Relaxed structures: BaSrRu2O6

Hydrostatic pressure was applied to BaSrRu2O6. The atoms and the lattice relaxed at each pressure.

BaSrRu2O6 (P63/mmc), at 2 GPa, relaxed in r2SCAN (VASP):
{"group": "P6_3/mmc", "cell": {"a": 5.648, "c": 9.346}, "sites": [["Ba", "2a", 0, 0, 0], ["O", "6g", 0, 0.5, 0], ["O", "6h", 0.1733, 0.3466, 0.75], ["Ru", "4f", "1/3", "2/3", 0.6182], ["Sr", "2c", "1/3", "2/3", 0.25]]}

BaSrRu2O6 (P63/mmc), at 2 GPa, relaxed in PBEsol (VASP):
{"group": "P6_3/mmc", "cell": {"a": 5.595, "c": 9.323}, "sites": [["Ba", "2a", 0, 0, 0], ["O", "6g", 0, 0.5, 0], ["O", "6h", 0.1728, 0.3457, 0.75], ["Ru", "4f", "1/3", "2/3", 0.6175], ["Sr", "2c", "1/3", "2/3", 0.25]]}

BaSrRu2O6 (P63/mmc), at 4 GPa, relaxed in r2SCAN (VASP):
{"group": "P6_3/mmc", "cell": {"a": 5.621, "c": 9.316}, "sites": [["Ba", "2a", 0, 0, 0], ["O", "6g", 0, 0.5, 0], ["O", "6h", 0.1724, 0.3449, 0.75], ["Ru", "4f", "1/3", "2/3", 0.6183], ["Sr", "2c", "1/3", "2/3", 0.25]]}

BaSrRu2O6 (P63/mmc), at 4 GPa, relaxed in PBEsol (VASP):
{"group": "P6_3/mmc", "cell": {"a": 5.568, "c": 9.294}, "sites": [["Ba", "2a", 0, 0, 0], ["O", "6g", 0, 0.5, 0], ["O", "6h", 0.1719, 0.3438, 0.75], ["Ru", "4f", "1/3", "2/3", 0.6177], ["Sr", "2c", "1/3", "2/3", 0.25]]}

BaSrRu2O6 (P63/mmc), at 6 GPa, relaxed in r2SCAN (VASP):
{"group": "P6_3/mmc", "cell": {"a": 5.595, "c": 9.288}, "sites": [["Ba", "2a", 0, 0, 0], ["O", "6g", 0, 0.5, 0], ["O", "6h", 0.1716, 0.3432, 0.75], ["Ru", "4f", "1/3", "2/3", 0.6184], ["Sr", "2c", "1/3", "2/3", 0.25]]}

BaSrRu2O6 (P63/mmc), at 6 GPa, relaxed in PBEsol (VASP):
{"group": "P6_3/mmc", "cell": {"a": 5.542, "c": 9.266}, "sites": [["Ba", "2a", 0, 0, 0], ["O", "6g", 0, 0.5, 0], ["O", "6h", 0.171, 0.342, 0.75], ["Ru", "4f", "1/3", "2/3", 0.6178], ["Sr", "2c", "1/3", "2/3", 0.25]]}
